Relaxed structures: SrY3In4

One point defect at a time was put into SrY3In4: Sr vacancy; Sr-on-Y antisite (site 3 of 3). The perfect cell has 32 atoms. Its lattice was held, and the atoms relaxed.

SrY3In4 (P4/mmm), relaxed in r2SCAN+SOC:
{"group": "P4/mmm", "cell": {"a": 5.397, "c": 7.651}, "sites": [["In", "4i", 0, 0.5, 0.2609], ["Sr", "1a", 0, 0, 0], ["Y", "1b", 0, 0, 0.5], ["Y", "1c", 0.5, 0.5, 0], ["Y", "1d", 0.5, 0.5, 0.5]]}

A neutral Sr vacancy in SrY3In4 (P4/mmm), 32-atom cell, relaxed in r2SCAN:
{"group": "I4/mmm", "cell": {"a": 10.795, "c": 15.311}, "sites": [["In", "16n", 0, 0.2326, 0.1208], ["In", "16n", 0, 0.2517, 0.3684], ["Sr", "2b", 0, 0, 0.5], ["Sr", "4c", 0, 0.5, 0], ["Y", "4d", 0, 0.5, 0.25], ["Y", "4e", 0, 0, 0.251], ["Y", "8f", 0.25, 0.25, 0.25], ["Y", "8h", 0.2495, 0.2495, 0]]}

A neutral Sr vacancy in SrY3In4 (P4/mmm), 32-atom cell, relaxed in PBEsol:
{"group": "I4/mmm", "cell": {"a": 10.657, "c": 15.106}, "sites": [["In", "16n", 0, 0.2316, 0.1198], ["In", "16n", 0, 0.2514, 0.3688], ["Sr", "2b", 0, 0, 0.5], ["Sr", "4c", 0, 0.5, 0], ["Y", "4d", 0, 0.5, 0.25], ["Y", "4e", 0, 0, 0.2515], ["Y", "8f", 0.25, 0.25, 0.25], ["Y", "8h", 0.2495, 0.2495, 0.5]]}

A neutral Sr vacancy in SrY3In4 (P4/mmm), 32-atom cell, relaxed in r2SCAN+SOC:
{"group": "I4/mmm", "cell": {"a": 10.794, "c": 15.301}, "sites": [["In", "16n", 0, 0.2326, 0.1208], ["In", "16n", 0, 0.2517, 0.3684], ["Sr", "2b", 0, 0, 0.5], ["Sr", "4c", 0, 0.5, 0], ["Y", "4d", 0, 0.5, 0.25], ["Y", "4e", 0, 0, 0.251], ["Y", "8f", 0.25, 0.25, 0.25], ["Y", "8h", 0.2495, 0.2495, 0]]}

A neutral Sr-on-Y antisite (site 3 of 3) in SrY3In4 (P4/mmm), 32-atom cell, relaxed in r2SCAN:
{"group": "I4/mmm", "cell": {"a": 10.795, "c": 15.311}, "sites": [["In", "16n", 0, 0.2499, 0.3804], ["In", "16n", 0, 0.2559, 0.1222], ["Sr", "2a", 0, 0, 0], ["Sr", "8f", 0.25, 0.25, 0.25], ["Y", "2b", 0, 0, 0.5], ["Y", "4c", 0, 0.5, 0], ["Y", "4d", 0, 0.5, 0.25], ["Y", "4e", 0, 0, 0.2489], ["Y", "8h", 0.249, 0.249, 0]]}

A neutral Sr-on-Y antisite (site 3 of 3) in SrY3In4 (P4/mmm), 32-atom cell, relaxed in PBEsol:
{"group": "I4/mmm", "cell": {"a": 10.657, "c": 15.106}, "sites": [["In", "16n", 0, 0.2502, 0.38], ["In", "16n", 0, 0.2553, 0.1222], ["Sr", "2a", 0, 0, 0], ["Sr", "8f", 0.25, 0.25, 0.25], ["Y", "2b", 0, 0, 0.5], ["Y", "4c", 0, 0.5, 0], ["Y", "4d", 0, 0.5, 0.25], ["Y", "4e", 0, 0, 0.2494], ["Y", "8h", 0.2493, 0.2493, 0]]}

A neutral Sr-on-Y antisite (site 3 of 3) in SrY3In4 (P4/mmm), 32-atom cell, relaxed in r2SCAN+SOC:
{"group": "I4/mmm", "cell": {"a": 10.794, "c": 15.301}, "sites": [["In", "16n", 0, 0.2498, 0.3804], ["In", "16n", 0, 0.2559, 0.1222], ["Sr", "2a", 0, 0, 0], ["Sr", "8f", 0.25, 0.25, 0.25], ["Y", "2b", 0, 0, 0.5], ["Y", "4c", 0, 0.5, 0], ["Y", "4d", 0, 0.5, 0.25], ["Y", "4e", 0, 0, 0.249], ["Y", "8h", 0.249, 0.249, 0]]}
